Relaxed structures: Ga2AlAsSb2

Biaxial strain was applied to Ga2AlAsSb2 in the (0001) plane. Positive strain is tensile. Indices refer to the conventional cell of the ordered crystal (P3m1). The atoms and the rest of the lattice relaxed, so that the only stress is the imposed one.

Ga2AlAsSb2 (P3m1), +0.5% biaxial strain in the (0001) plane, relaxed in PBEsol:
{"group": "P3m1", "cell": {"a": 4.256, "c": 10.319}, "sites": [["Al", "1b", "1/3", "2/3", 0.3458], ["As", "1b", "1/3", "2/3", 0.5843], ["Ga", "1a", 0, 0, 0.9993], ["Ga", "1c", "2/3", "1/3", 0.6545], ["Sb", "1a", 0, 0, 0.255], ["Sb", "1c", "2/3", "1/3", 0.9111]]}

Ga2AlAsSb2 (P3m1), +1% biaxial strain in the (0001) plane, relaxed in PBEsol:
{"group": "P3m1", "cell": {"a": 4.278, "c": 10.293}, "sites": [["Al", "1b", "1/3", "2/3", 0.3454], ["As", "1b", "1/3", "2/3", 0.5845], ["Ga", "1a", 0, 0, 0.9989], ["Ga", "1c", "2/3", "1/3", 0.6542], ["Sb", "1a", 0, 0, 0.2555], ["Sb", "1c", "2/3", "1/3", 0.9115]]}

Ga2AlAsSb2 (P3m1), +1.5% biaxial strain in the (0001) plane, relaxed in PBEsol:
{"group": "P3m1", "cell": {"a": 4.299, "c": 10.266}, "sites": [["Al", "1b", "1/3", "2/3", 0.345], ["As", "1b", "1/3", "2/3", 0.5847], ["Ga", "1a", 0, 0, 0.9986], ["Ga", "1c", "2/3", "1/3", 0.6539], ["Sb", "1a", 0, 0, 0.2559], ["Sb", "1c", "2/3", "1/3", 0.9119]]}

Ga2AlAsSb2 (P3m1), +1.5% biaxial strain in the (0001) plane, other dimensions held, relaxed in PBEsol:
{"group": "P3m1", "cell": {"a": 4.299, "c": 10.346}, "sites": [["Al", "1b", "1/3", "2/3", 0.3453], ["As", "1b", "1/3", "2/3", 0.5842], ["Ga", "1a", 0, 0, 0.999], ["Ga", "1c", "2/3", "1/3", 0.6543], ["Sb", "1a", 0, 0, 0.2555], ["Sb", "1c", "2/3", "1/3", 0.9117]]}
